Relaxed structures: In4GaSc3N8

One point defect at a time was put into In4GaSc3N8: N vacancy (site 7 of 8); In-on-Sc antisite (site 2 of 3). The perfect cell has 48 atoms. Its lattice was held, and the atoms relaxed.

In4GaSc3N8 (P3m1), relaxed in PBEsol (Quantum ESPRESSO):
{"group": "P3m1", "cell": {"a": 3.482, "c": 21.928}, "sites": [["Ga", "1b", "1/3", "2/3", 0.5006], ["In", "1b", "1/3", "2/3", 0.7521], ["In", "1c", "2/3", "1/3", 0.1242], ["In", "1c", "2/3", "1/3", 0.377], ["In", "1c", "2/3", "1/3", 0.6207], ["N", "1b", "1/3", "2/3", 0.0914], ["N", "1b", "1/3", "2/3", 0.3442], ["N", "1b", "1/3", "2/3", 0.5892], ["N", "1b", "1/3", "2/3", 0.8511], ["N", "1c", "2/3", "1/3", 0.2231], ["N", "1c", "2/3", "1/3", 0.4768], ["N", "1c", "2/3", "1/3", 0.7196], ["N", "1c", "2/3", "1/3", 0.9695], ["Sc", "1b", "1/3", "2/3", 0.249], ["Sc", "1b", "1/3", "2/3", 0.9962], ["Sc", "1c", "2/3", "1/3", 0.8753]]}

A neutral N vacancy (site 7 of 8) in In4GaSc3N8 (P3m1), 48-atom cell, relaxed in r2SCAN (VASP):
{"group": "P31m", "cell": {"a": 6.066, "c": 22.098}, "sites": [["Ga", "3c", 0, 0.333, 0.4989], ["In", "1a", 0, 0, 0.3788], ["In", "1a", 0, 0, 0.6217], ["In", "1a", 0, 0, 0.8775], ["In", "2b", "1/3", "2/3", 0.38], ["In", "2b", "1/3", "2/3", 0.622], ["In", "2b", "1/3", "2/3", 0.8748], ["In", "3c", 0, 0.3361, 0.2494], ["N", "1a", 0, 0, 0.2782], ["N", "1a", 0, 0, 0.5228], ["N", "1a", 0, 0, 0.7795], ["N", "2b", "1/3", "2/3", 0.029], ["N", "2b", "1/3", "2/3", 0.2804], ["N", "2b", "1/3", "2/3", 0.5228], ["N", "2b", "1/3", "2/3", 0.7773], ["N", "3c", 0, 0.3326, 0.4108], ["N", "3c", 0, 0.3328, 0.6559], ["N", "3c", 0, 0.335, 0.1479], ["N", "3c", 0, 0.3366, 0.9095], ["Sc", "1a", 0, 0, 0.134], ["Sc", "2b", "1/3", "2/3", 0.1244], ["Sc", "3c", 0, 0.3323, 0.7504], ["Sc", "3c", 0, 0.3405, 0.0025]]}

A neutral N vacancy (site 7 of 8) in In4GaSc3N8 (P3m1), 48-atom cell, relaxed in PBEsol (Quantum ESPRESSO):
{"group": "P31m", "cell": {"a": 6.032, "c": 21.928}, "sites": [["Ga", "3c", 0, 0.333, 0.4992], ["In", "1a", 0, 0, 0.3781], ["In", "1a", 0, 0, 0.6224], ["In", "1a", 0, 0, 0.8781], ["In", "2b", "1/3", "2/3", 0.3792], ["In", "2b", "1/3", "2/3", 0.6227], ["In", "2b", "1/3", "2/3", 0.8754], ["In", "3c", 0, 0.3359, 0.2482], ["N", "1a", 0, 0, 0.2773], ["N", "1a", 0, 0, 0.5231], ["N", "1a", 0, 0, 0.7799], ["N", "2b", "1/3", "2/3", 0.029], ["N", "2b", "1/3", "2/3", 0.2794], ["N", "2b", "1/3", "2/3", 0.5231], ["N", "2b", "1/3", "2/3", 0.7775], ["N", "3c", 0, 0.3327, 0.4103], ["N", "3c", 0, 0.3328, 0.6567], ["N", "3c", 0, 0.3344, 0.1464], ["N", "3c", 0, 0.3366, 0.9103], ["Sc", "1a", 0, 0, 0.1331], ["Sc", "2b", "1/3", "2/3", 0.1241], ["Sc", "3c", 0, 0.3323, 0.7511], ["Sc", "3c", 0, 0.3415, 0.0032]]}

A neutral In-on-Sc antisite (site 2 of 3) in In4GaSc3N8 (P3m1), 48-atom cell, relaxed in r2SCAN (VASP):
{"group": "P31m", "cell": {"a": 6.066, "c": 22.098}, "sites": [["Ga", "3c", 0, 0.3333, 0.4997], ["In", "1a", 0, 0, 0.1228], ["In", "1a", 0, 0, 0.381], ["In", "1a", 0, 0, 0.6223], ["In", "1a", 0, 0, 0.8749], ["In", "2b", "1/3", "2/3", 0.381], ["In", "2b", "1/3", "2/3", 0.6224], ["In", "2b", "1/3", "2/3", 0.874], ["In", "3c", 0, 0.3331, 0.2506], ["N", "1a", 0, 0, 0.0248], ["N", "1a", 0, 0, 0.2826], ["N", "1a", 0, 0, 0.5231], ["N", "1a", 0, 0, 0.7764], ["N", "2b", "1/3", "2/3", 0.0303], ["N", "2b", "1/3", "2/3", 0.2827], ["N", "2b", "1/3", "2/3", 0.5232], ["N", "2b", "1/3", "2/3", 0.7758], ["N", "3c", 0, 0.3332, 0.6549], ["N", "3c", 0, 0.3333, 0.412], ["N", "3c", 0, 0.3345, 0.9068], ["N", "3c", 0, 0.3389, 0.1521], ["Sc", "2b", "1/3", "2/3", 0.125], ["Sc", "3c", 0, 0.333, 0.7499], ["Sc", "3c", 0, 0.3357, 0.0018]]}

A neutral In-on-Sc antisite (site 2 of 3) in In4GaSc3N8 (P3m1), 48-atom cell, relaxed in PBEsol (Quantum ESPRESSO):
{"group": "P31m", "cell": {"a": 6.032, "c": 21.928}, "sites": [["Ga", "3c", 0, 0.3333, 0.5002], ["In", "1a", 0, 0, 0.122], ["In", "1a", 0, 0, 0.3804], ["In", "1a", 0, 0, 0.6231], ["In", "1a", 0, 0, 0.8753], ["In", "2b", "1/3", "2/3", 0.3805], ["In", "2b", "1/3", "2/3", 0.6233], ["In", "2b", "1/3", "2/3", 0.8743], ["In", "3c", 0, 0.3332, 0.2497], ["N", "1a", 0, 0, 0.0239], ["N", "1a", 0, 0, 0.2818], ["N", "1a", 0, 0, 0.5237], ["N", "1a", 0, 0, 0.7766], ["N", "2b", "1/3", "2/3", 0.0301], ["N", "2b", "1/3", "2/3", 0.282], ["N", "2b", "1/3", "2/3", 0.5237], ["N", "2b", "1/3", "2/3", 0.7759], ["N", "3c", 0, 0.3332, 0.6557], ["N", "3c", 0, 0.3332, 0.4118], ["N", "3c", 0, 0.3346, 0.9072], ["N", "3c", 0, 0.3392, 0.151], ["Sc", "2b", "1/3", "2/3", 0.1244], ["Sc", "3c", 0, 0.3329, 0.7506], ["Sc", "3c", 0, 0.336, 0.002]]}
